Relaxed structures: Nb

Films of Nb with (111) faces were cut to different thicknesses. Each has the bulk's composition, and bare surfaces. The in-plane lattice was held at the bulk's, and all atoms relaxed.

The (111) surface of Nb (Fd-3m), 6.6 Å film, relaxed in r2SCAN:
9
Lattice="5.4177 0 0 -2.7089 4.6919 0 0 0 17.3863" pbc="T T F"
Nb 1.315 0.759 6.56
Nb 4.103 0.759 6.56
Nb 2.709 3.174 6.56
Nb 0 3.128 8.156
Nb 2.709 1.564 8.693
Nb 0 0 9.23
Nb -1.315 2.369 10.826
Nb 1.315 2.369 10.826
Nb 0 4.646 10.826

The (111) surface of Nb (Fd-3m), 6.6 Å film, relaxed in PBEsol:
9
Lattice="5.372 0 0 -2.686 4.6523 0 0 0 17.3863" pbc="T T F"
Nb 1.302 0.752 6.579
Nb 4.07 0.752 6.579
Nb 2.686 3.149 6.579
Nb 0 3.102 8.157
Nb 2.686 1.551 8.693
Nb 0 0 9.229
Nb -1.302 2.35 10.807
Nb 1.302 2.35 10.807
Nb 0 4.605 10.807

The (111) surface of Nb (Fd-3m), 6.6 Å film, relaxed in r2SCAN+SOC:
9
Lattice="5.4184 0 0 -2.7092 4.6924 0 0 0 17.3863" pbc="T T F"
Nb 1.315 0.759 6.56
Nb 4.103 0.759 6.56
Nb 2.709 3.174 6.56
Nb 0 3.128 8.156
Nb 2.709 1.564 8.693
Nb 0 0 9.23
Nb -1.315 2.369 10.827
Nb 1.315 2.369 10.827
Nb 0 4.647 10.827

The (111) surface of Nb (Fd-3m), 11.0 Å film, relaxed in r2SCAN:
15
Lattice="5.4177 0 0 -2.7089 4.6919 0 0 0 21.7727" pbc="T T F"
Nb 1.325 0.765 6.551
Nb 4.092 0.765 6.551
Nb 2.709 3.161 6.551
Nb 0 3.128 8.117
Nb 2.709 1.564 8.698
Nb 0 0 9.204
Nb 2.709 0 10.886
Nb -1.354 2.346 10.886
Nb 1.354 2.346 10.886
Nb 0 0 12.568
Nb 0 3.128 13.075
Nb 2.709 1.564 13.655
Nb 0 1.531 15.222
Nb -1.383 3.927 15.222
Nb 1.383 3.927 15.222

The (111) surface of Nb (Fd-3m), 11.0 Å film, relaxed in PBEsol:
15
Lattice="5.372 0 0 -2.686 4.6523 0 0 0 21.7727" pbc="T T F"
Nb 1.314 0.758 6.585
Nb 4.058 0.758 6.585
Nb 2.686 3.135 6.585
Nb 0 3.102 8.136
Nb 2.686 1.551 8.722
Nb 0 0 9.213
Nb 2.686 0 10.886
Nb -1.343 2.326 10.886
Nb 1.343 2.326 10.886
Nb 0 0 12.559
Nb 0 3.102 13.051
Nb 2.686 1.551 13.637
Nb 0 1.517 15.188
Nb -1.372 3.894 15.188
Nb 1.372 3.894 15.188

The (111) surface of Nb (Fd-3m), 11.0 Å film, relaxed in r2SCAN+SOC:
15
Lattice="5.4184 0 0 -2.7092 4.6924 0 0 0 21.7727" pbc="T T F"
Nb 1.326 0.765 6.55
Nb 4.093 0.765 6.55
Nb 2.709 3.162 6.55
Nb 0 3.128 8.116
Nb 2.709 1.564 8.697
Nb 0 0 9.204
Nb 2.709 0 10.886
Nb -1.355 2.346 10.886
Nb 1.355 2.346 10.886
Nb 0 0 12.569
Nb 0 3.128 13.076
Nb 2.709 1.564 13.657
Nb 0 1.531 15.223
Nb -1.384 3.927 15.223
Nb 1.384 3.927 15.223

The (111) surface of Nb (Fd-3m), 15.4 Å film, relaxed in r2SCAN:
21
Lattice="5.4177 0 0 -2.7089 4.6919 0 0 0 26.159" pbc="T T F"
Nb 1.325 0.765 6.524
Nb 4.093 0.765 6.524
Nb 2.709 3.162 6.524
Nb 0 3.128 8.09
Nb 2.709 1.564 8.671
Nb 0 0 9.175
Nb 2.709 0 10.864
Nb -1.355 2.346 10.864
Nb 1.355 2.346 10.864
Nb 0 0 12.516
Nb 0 3.128 13.08
Nb 2.709 1.564 13.643
Nb 0 1.564 15.295
Nb -1.355 3.91 15.295
Nb 1.355 3.91 15.295
Nb 2.709 1.564 16.984
Nb 0 0 17.488
Nb 0 3.128 18.069
Nb 1.384 0.799 19.635
Nb 4.034 0.799 19.635
Nb 2.709 3.094 19.635

The (111) surface of Nb (Fd-3m), 15.4 Å film, relaxed in PBEsol:
21
Lattice="5.372 0 0 -2.686 4.6523 0 0 0 26.159" pbc="T T F"
Nb 1.313 0.758 6.576
Nb 4.059 0.758 6.576
Nb 2.686 3.136 6.576
Nb 0 3.102 8.127
Nb 2.686 1.551 8.713
Nb 0 0 9.202
Nb 2.686 0 10.881
Nb -1.343 2.326 10.881
Nb 1.343 2.326 10.881
Nb 0 0 12.521
Nb 0 3.102 13.08
Nb 2.686 1.551 13.638
Nb 0 1.551 15.278
Nb -1.343 3.877 15.278
Nb 1.343 3.877 15.278
Nb 2.686 1.551 16.957
Nb 0 0 17.446
Nb 0 3.102 18.032
Nb 1.373 0.793 19.583
Nb 3.999 0.793 19.583
Nb 2.686 3.067 19.583

The (111) surface of Nb (Fd-3m), 15.4 Å film, relaxed in r2SCAN+SOC:
21
Lattice="5.4184 0 0 -2.7092 4.6924 0 0 0 26.159" pbc="T T F"
Nb 1.325 0.765 6.522
Nb 4.093 0.765 6.522
Nb 2.709 3.163 6.522
Nb 0 3.128 8.089
Nb 2.709 1.564 8.67
Nb 0 0 9.175
Nb 2.709 0 10.864
Nb -1.355 2.346 10.864
Nb 1.355 2.346 10.864
Nb 0 0 12.517
Nb 0 3.128 13.08
Nb 2.709 1.564 13.642
Nb 0 1.564 15.295
Nb -1.355 3.911 15.295
Nb 1.355 3.911 15.295
Nb 2.709 1.564 16.984
Nb 0 0 17.489
Nb 0 3.128 18.07
Nb 1.384 0.799 19.637
Nb 4.034 0.799 19.637
Nb 2.709 3.094 19.637
